Computed properties of PtCoPd (I4mm)

PtCoPd was derived from FeCoPd (Imm2; itself made from Co by substitution) by replacing Fe by Pt.

Method
We optimised the atoms and lattice with plane-wave PBE in VASP, keeping the symmetry. We then ran LAK (VASP) on the result. For comparison we relaxed it with the machine-learned potential MACE-MPA-0.

Computing times, on virtual CPUs of a shared server
Method | k-points | One run
PBE (VASP) | 12×12×12 | 2.1 min on 1 CPU
LAK (VASP) | 12×12×12 | 12 min on 2 CPUs
MACE-MPA-0 | n/a | under 1 s on 1 CPU
One run is the wall time to compute the 3-atom cell from scratch, at fixed geometry with those k-points, plus any analysis of its bands, orbitals and charges, which differs between methods.

The density of states is a broadened average over interpolated bands, and can be 20% or more from the value at the Fermi level itself. The Fermi velocity is from interpolated bands, which at times puts it 10 to 20% too low. Bulk PtCoPd was computed with parallel spins. At its relaxed geometry under PBE, the lower of two antiparallel starts ends about 50 meV per magnetic atom higher, and no other order was tried.

Structure
The crystal is tetragonal (I4mm). Its primitive cell in extended XYZ format, in Å:
3
Lattice="-2.7278 0 0 0 2.7278 0 -1.3639 -1.3639 -5.6843" pbc="T T T"
Pt -2.728 0 -3.676
Co -1.364 1.364 -1.906
Pd -2.728 0 -0.102

Properties
Spin moment per atom (μB): PBE gives 0.87, LAK gives 0.88
Volume per atom (Å³): PBE gives 14.10, MACE-MPA-0 gives 14.20
Bulk modulus (GPa): MACE-MPA-0 gives 209
Density of states at E_F (states/eV per atom): PBE gives 1.01, LAK gives 0.59
Mean Fermi velocity (10⁵ m/s): PBE gives 3.7, LAK gives 5.5

It has no band gap in PBE, and the states at the Fermi level are mainly Co d and Pd d.

Stability
At 0 K, MACE-MPA-0 finds no imaginary vibration in a supercell of 48 atoms.